Relaxed structures: ZrNH

One point defect at a time was put into ZrNH: H vacancy; N vacancy; Zr vacancy. The perfect cell has 48 atoms. Its lattice was held, and the atoms relaxed.

ZrNH (F-43m), relaxed in PBEsol (our DFT code):
{"group": "F-43m", "cell": {"a": 4.974}, "sites": [["H", "4d", 0.25, 0.25, 0.75], ["N", "4c", 0.25, 0.25, 0.25], ["Zr", "4a", 0, 0, 0]]}

ZrNH (F-43m), relaxed in LDA (VASP):
{"group": "F-43m", "cell": {"a": 4.95}, "sites": [["H", "4d", 0.25, 0.25, 0.75], ["N", "4c", 0.25, 0.25, 0.25], ["Zr", "4a", 0, 0, 0]]}

A neutral H vacancy in ZrNH (F-43m), 48-atom cell, relaxed in r2SCAN (our DFT code):
{"group": "I-43m", "cell": {"a": 10.013}, "sites": [["H", "6b", 0, 0, 0.5], ["H", "24g", 0.0032, 0.251, 0.251], ["N", "8c", 0.2474, 0.2474, 0.7526], ["N", "12d", 0, 0.25, 0.5], ["N", "12e", 0, 0, 0.243], ["Zr", "8c", 0.1315, 0.1315, 0.1315], ["Zr", "24g", 0.1234, 0.1234, 0.6261]]}

A neutral H vacancy in ZrNH (F-43m), 48-atom cell, relaxed in PBEsol (our DFT code):
{"group": "I-43m", "cell": {"a": 9.949}, "sites": [["H", "6b", 0, 0, 0.5], ["H", "24g", 0.0028, 0.2511, 0.2511], ["N", "8c", 0.2475, 0.2475, 0.7525], ["N", "12d", 0, 0.25, 0.5], ["N", "12e", 0, 0, 0.2431], ["Zr", "8c", 0.1314, 0.1314, 0.1314], ["Zr", "24g", 0.1233, 0.1233, 0.6261]]}

A neutral N vacancy in ZrNH (F-43m), 48-atom cell, relaxed in r2SCAN (our DFT code):
{"group": "I-43m", "cell": {"a": 10.013}, "sites": [["H", "8c", 0.2472, 0.2472, 0.2472], ["H", "12d", 0, 0.25, 0.5], ["H", "12e", 0, 0, 0.2286], ["N", "6b", 0, 0, 0.5], ["N", "24g", 0.0035, 0.2521, 0.7479], ["Zr", "8c", 0.1318, 0.1318, 0.8682], ["Zr", "24g", 0.1246, 0.1246, 0.374]]}

A neutral N vacancy in ZrNH (F-43m), 48-atom cell, relaxed in PBEsol (our DFT code):
{"group": "I-43m", "cell": {"a": 9.949}, "sites": [["H", "8c", 0.2465, 0.2465, 0.2465], ["H", "12d", 0, 0.25, 0.5], ["H", "12e", 0, 0, 0.2275], ["N", "6b", 0, 0, 0.5], ["N", "24g", 0.0039, 0.2523, 0.7477], ["Zr", "8c", 0.1328, 0.1328, 0.8672], ["Zr", "24g", 0.1242, 0.1242, 0.3733]]}

A neutral Zr vacancy in ZrNH (F-43m), 48-atom cell, relaxed in r2SCAN (our DFT code):
{"group": "I-43m", "cell": {"a": 10.013}, "sites": [["H", "8c", 0.1182, 0.1182, 0.8818], ["H", "24g", 0.1204, 0.3761, 0.6239], ["N", "8c", 0.1366, 0.1366, 0.1366], ["N", "24g", 0.1244, 0.1244, 0.6271], ["Zr", "6b", 0, 0, 0.5], ["Zr", "24g", 0.0013, 0.2477, 0.2477]]}

A neutral Zr vacancy in ZrNH (F-43m), 48-atom cell, relaxed in PBEsol (our DFT code):
{"group": "I-43m", "cell": {"a": 9.949}, "sites": [["H", "8c", 0.1157, 0.1157, 0.8843], ["H", "24g", 0.1215, 0.3757, 0.6243], ["N", "8c", 0.1346, 0.1346, 0.1346], ["N", "24g", 0.1244, 0.1244, 0.6269], ["Zr", "6b", 0, 0, 0.5], ["Zr", "24g", 0.0014, 0.2477, 0.2477]]}

A neutral Zr vacancy in ZrNH (F-43m), 48-atom cell, relaxed in LDA (VASP):
{"group": "I-43m", "cell": {"a": 9.9}, "sites": [["H", "8c", 0.1145, 0.1145, 0.8855], ["H", "24g", 0.1218, 0.3759, 0.6241], ["N", "8c", 0.1343, 0.1343, 0.1343], ["N", "24g", 0.1247, 0.1247, 0.6268], ["Zr", "6b", 0, 0, 0.5], ["Zr", "24g", 0.0012, 0.2477, 0.2477]]}
